Relaxed structures: HfO2

One point defect at a time was put into HfO2: O vacancy; Hf vacancy. The perfect cell has 24 atoms. Its lattice was held, and the atoms relaxed.

A neutral O vacancy in HfO2 (P42/mnm), 24-atom cell, relaxed in PBE (VASP):
{"group": "Imm2", "cell": {"a": 6.872, "b": 12.897, "c": 6.872}, "sites": [["Hf", "2a", 0, 0, 0.4974], ["Hf", "2b", 0, 0.5, 0.5084], ["Hf", "4d", 0, 0.1246, 0.9997], ["Hf", "4d", 0, 0.2502, 0.5007], ["Hf", "4d", 0, 0.3746, 0.9997], ["O", "2a", 0, 0, 0.194], ["O", "2a", 0, 0, 0.8039], ["O", "2b", 0, 0.5, 0.1875], ["O", "4d", 0, 0.2487, 0.8048], ["O", "4d", 0, 0.2496, 0.1948], ["O", "8e", 0.194, 0.3763, 0.5019], ["O", "8e", 0.1956, 0.1256, 0.4991]]}

A neutral Hf vacancy in HfO2 (P42/mnm), 24-atom cell, spin-polarized, relaxed in PBE (VASP):
{"group": "C2", "cell": {"a": 14.614, "b": 6.872, "c": 6.872, "beta": 118.05}, "sites": [["Hf", "2a", 0, 0.8608, 0], ["Hf", "4c", 0.1207, 0.8895, 0.6156], ["Hf", "4c", 0.1302, 0.3618, 0.1286], ["Hf", "4c", 0.2468, 0.3629, 0.7436], ["O", "4c", 0.0002, 0.8678, 0.6961], ["O", "4c", 0.0008, 0.3752, 0.1731], ["O", "4c", 0.1209, 0.0629, 0.122], ["O", "4c", 0.1255, 0.6704, 0.126], ["O", "4c", 0.1332, 0.1751, 0.6377], ["O", "4c", 0.1522, 0.5952, 0.6901], ["O", "4c", 0.245, 0.8645, 0.94], ["O", "4c", 0.2492, 0.878, 0.5519]]}
